Relaxed structures: Sr2TiMnO6

Biaxial strain was applied to Sr2TiMnO6 in the (001) plane. Positive strain is tensile. The atoms and the rest of the lattice relaxed, so that the only stress is the imposed one.

Sr2TiMnO6 (Fm-3m), spin-polarized, relaxed in LDA (VASP):
{"group": "Fm-3m", "cell": {"a": 7.592}, "sites": [["Mn", "4a", 0, 0, 0], ["O", "24e", 0, 0, 0.2459], ["Sr", "8c", 0.25, 0.25, 0.25], ["Ti", "4b", 0, 0, 0.5]]}

Sr2TiMnO6 (Fm-3m), -2.4% biaxial strain in the (001) plane, spin-polarized, relaxed in LDA (VASP):
{"group": "I4/m", "cell": {"a": 5.24, "c": 7.737}, "sites": [["Mn", "2a", 0, 0, 0], ["O", "4e", 0, 0, 0.2452], ["O", "8h", 0.2225, 0.2697, 0], ["Sr", "4d", 0, 0.5, 0.25], ["Ti", "2b", 0, 0, 0.5]]}

Sr2TiMnO6 (Fm-3m), +1.2% biaxial strain in the (001) plane, spin-polarized, relaxed in LDA (VASP):
{"group": "I4/mmm", "cell": {"a": 5.433, "c": 7.537}, "sites": [["Mn", "2a", 0, 0, 0], ["O", "4e", 0, 0, 0.2462], ["O", "8h", 0.2458, 0.2458, 0], ["Sr", "4d", 0, 0.5, 0.25], ["Ti", "2b", 0, 0, 0.5]]}

Sr2TiMnO6 (Fm-3m), +2.4% biaxial strain in the (001) plane, spin-polarized, relaxed in LDA (VASP):
{"group": "I4/m", "cell": {"a": 5.497, "c": 7.486}, "sites": [["Mn", "2a", 0, 0, 0], ["O", "4e", 0, 0, 0.2465], ["O", "8h", 0.2455, 0.2457, 0], ["Sr", "4d", 0, 0.5, 0.25], ["Ti", "2b", 0, 0, 0.5]]}

Sr2TiMnO6 (Fm-3m), +2.4% biaxial strain in the (001) plane, other dimensions held, spin-polarized, relaxed in LDA (VASP):
{"group": "I4/m", "cell": {"a": 5.497, "c": 7.593}, "sites": [["Mn", "2a", 0, 0, 0], ["O", "4e", 0, 0, 0.2464], ["O", "8h", 0.2453, 0.7538, 0], ["Sr", "4d", 0, 0.5, 0.25], ["Ti", "2b", 0, 0, 0.5]]}
